Relaxed structures: Ti2Rh5Si

One point defect at a time was put into Ti2Rh5Si: Rh-on-Si antisite; Ti vacancy; Si-on-Rh antisite (next to 6 Rh, 2 Si and 4 Ti). The perfect cell has 32 atoms. Its lattice was held, and the atoms relaxed.

Ti2Rh5Si (Pbam), relaxed in PBEsol:
{"group": "Pbam", "cell": {"a": 5.326, "b": 10.409, "c": 3.893}, "sites": [["Rh", "2b", 0, 0, 0.5], ["Rh", "4g", 0.1845, 0.3945, 0], ["Rh", "4h", 0.0747, 0.7414, 0.5], ["Si", "2d", 0, 0.5, 0.5], ["Ti", "4g", 0.1754, 0.1406, 0]]}

A neutral Rh-on-Si antisite in Ti2Rh5Si (Pbam), 32-atom cell, relaxed in r2SCAN:
{"group": "C2/m", "cell": {"a": 10.704, "b": 7.832, "c": 10.445, "beta": 90.0}, "sites": [["Rh", "2a", 0, 0, 0], ["Rh", "2b", 0, 0.5, 0], ["Rh", "2c", 0, 0, 0.5], ["Rh", "4i", 0.0279, 0, 0.7501], ["Rh", "4i", 0.034, 0.5, 0.7401], ["Rh", "4i", 0.2189, 0, 0.2364], ["Rh", "4i", 0.2206, 0.5, 0.2408], ["Rh", "4i", 0.2417, 0.5, 0.5084], ["Rh", "8j", 0.1051, 0.2551, 0.383], ["Rh", "8j", 0.1547, 0.2505, 0.8946], ["Si", "2d", 0, 0.5, 0.5], ["Si", "4i", 0.2496, 0, 0.9992], ["Ti", "8j", 0.0929, 0.2514, 0.138], ["Ti", "8j", 0.149, 0.2342, 0.6334]]}

A neutral Rh-on-Si antisite in Ti2Rh5Si (Pbam), 32-atom cell, relaxed in PBEsol:
{"group": "C2/m", "cell": {"a": 10.653, "b": 7.787, "c": 10.409, "beta": 90.0}, "sites": [["Rh", "2a", 0, 0, 0], ["Rh", "2b", 0, 0.5, 0], ["Rh", "2c", 0, 0, 0.5], ["Rh", "4i", 0.0264, 0, 0.7505], ["Rh", "4i", 0.0319, 0.5, 0.7417], ["Rh", "4i", 0.2207, 0, 0.238], ["Rh", "4i", 0.2222, 0.5, 0.2421], ["Rh", "4i", 0.2427, 0.5, 0.5074], ["Rh", "8j", 0.1059, 0.2547, 0.3827], ["Rh", "8j", 0.1537, 0.2503, 0.8937], ["Si", "2d", 0, 0.5, 0.5], ["Si", "4i", 0.2496, 0, 0.9993], ["Ti", "8j", 0.0937, 0.2513, 0.138], ["Ti", "8j", 0.148, 0.2352, 0.6334]]}

A neutral Ti vacancy in Ti2Rh5Si (Pbam), 32-atom cell, relaxed in r2SCAN:
31
Lattice="-5.3522 0 -3.9158 5.3522 0 -3.9158 0 -10.445 0" pbc="T T T"
Si -2.678 -10.439 -5.863
Rh 0.06 -10.394 -5.897
Rh 2.195 -7.99 -5.914
Rh -0.451 -7.713 -5.866
Si -0.005 -5.219 -5.879
Rh 2.674 -5.241 -5.874
Rh 0.427 -2.7 -5.879
Rh -2.243 -2.516 -5.878
Rh 3.651 -9.358 -3.916
Rh -1.709 -9.348 -3.916
Ti 0.933 -8.991 -3.916
Ti 3.527 -6.775 -3.916
Ti -1.738 -6.72 -3.916
Rh -4.412 -6.322 -3.916
Rh 0.958 -6.296 -3.916
Rh -0.968 -4.115 -3.916
Rh 4.37 -4.137 -3.916
Ti -3.602 -3.769 -3.916
Ti 1.762 -3.756 -3.916
Ti -0.878 -1.375 -3.916
Ti 4.458 -1.443 -3.916
Rh -3.63 -1.099 -3.916
Rh 1.733 -1.106 -3.916
Si -2.678 -10.439 -1.969
Rh -0.451 -7.713 -1.966
Si -0.005 -5.219 -1.952
Rh 2.674 -5.241 -1.957
Rh 0.427 -2.7 -1.953
Rh -2.243 -2.516 -1.954
Rh 0.06 -10.394 -1.935
Rh 2.195 -7.99 -1.918

A neutral Ti vacancy in Ti2Rh5Si (Pbam), 32-atom cell, relaxed in PBEsol:
31
Lattice="-5.3264 0 -3.8933 5.3264 0 -3.8933 0 -10.4093 0" pbc="T T T"
Rh 0.069 -10.351 -5.87
Rh 2.188 -7.952 -5.885
Si -2.657 -10.404 -5.83
Rh -0.445 -7.699 -5.833
Si -0.004 -5.201 -5.845
Rh 2.661 -5.227 -5.84
Rh 0.412 -2.668 -5.846
Rh -2.245 -2.528 -5.844
Rh -1.695 -9.314 -3.893
Rh 3.64 -9.318 -3.893
Ti 0.927 -8.956 -3.893
Ti 3.512 -6.752 -3.893
Ti -1.733 -6.7 -3.893
Rh -4.391 -6.308 -3.893
Rh 0.954 -6.282 -3.893
Rh -0.965 -4.095 -3.893
Rh 4.348 -4.117 -3.893
Ti -3.586 -3.755 -3.893
Ti 1.749 -3.742 -3.893
Ti -0.875 -1.375 -3.893
Ti 4.434 -1.438 -3.893
Rh -3.611 -1.102 -3.893
Rh 1.724 -1.106 -3.893
Si -2.657 -10.404 -1.956
Rh -0.445 -7.699 -1.953
Rh 0.069 -10.351 -1.917
Rh 2.188 -7.952 -1.902
Si -0.004 -5.201 -1.941
Rh 2.661 -5.227 -1.946
Rh 0.412 -2.668 -1.941
Rh -2.245 -2.528 -1.943

A neutral Si-on-Rh antisite (next to 6 Rh, 2 Si and 4 Ti) in Ti2Rh5Si (Pbam), 32-atom cell, relaxed in r2SCAN:
{"group": "C2/m", "cell": {"a": 10.704, "b": 7.832, "c": 10.445, "beta": 90.0}, "sites": [["Rh", "2b", 0, 0.5, 0], ["Rh", "4i", 0.0292, 0, 0.7533], ["Rh", "4i", 0.0355, 0.5, 0.7388], ["Rh", "4i", 0.2168, 0.5, 0.2408], ["Rh", "4i", 0.2187, 0, 0.2372], ["Rh", "4i", 0.2477, 0.5, 0.5011], ["Rh", "8j", 0.0936, 0.247, 0.3948], ["Rh", "8j", 0.1515, 0.2382, 0.9034], ["Si", "2a", 0, 0, 0], ["Si", "2c", 0, 0, 0.5], ["Si", "2d", 0, 0.5, 0.5], ["Si", "4i", 0.2366, 0.5, 0.9941], ["Ti", "8j", 0.0948, 0.2563, 0.1458], ["Ti", "8j", 0.1592, 0.247, 0.6411]]}

A neutral Si-on-Rh antisite (next to 6 Rh, 2 Si and 4 Ti) in Ti2Rh5Si (Pbam), 32-atom cell, relaxed in PBEsol:
{"group": "C2/m", "cell": {"a": 10.653, "b": 7.787, "c": 10.409, "beta": 90.0}, "sites": [["Rh", "2b", 0, 0.5, 0], ["Rh", "4i", 0.0287, 0, 0.7536], ["Rh", "4i", 0.0343, 0.5, 0.7405], ["Rh", "4i", 0.2178, 0.5, 0.2419], ["Rh", "4i", 0.2194, 0, 0.2389], ["Rh", "4i", 0.2483, 0.5, 0.5008], ["Rh", "8j", 0.094, 0.2473, 0.3942], ["Rh", "8j", 0.1517, 0.2388, 0.9023], ["Si", "2a", 0, 0, 0], ["Si", "2c", 0, 0, 0.5], ["Si", "2d", 0, 0.5, 0.5], ["Si", "4i", 0.2369, 0.5, 0.9945], ["Ti", "8j", 0.0947, 0.2561, 0.1457], ["Ti", "8j", 0.1591, 0.2478, 0.6414]]}
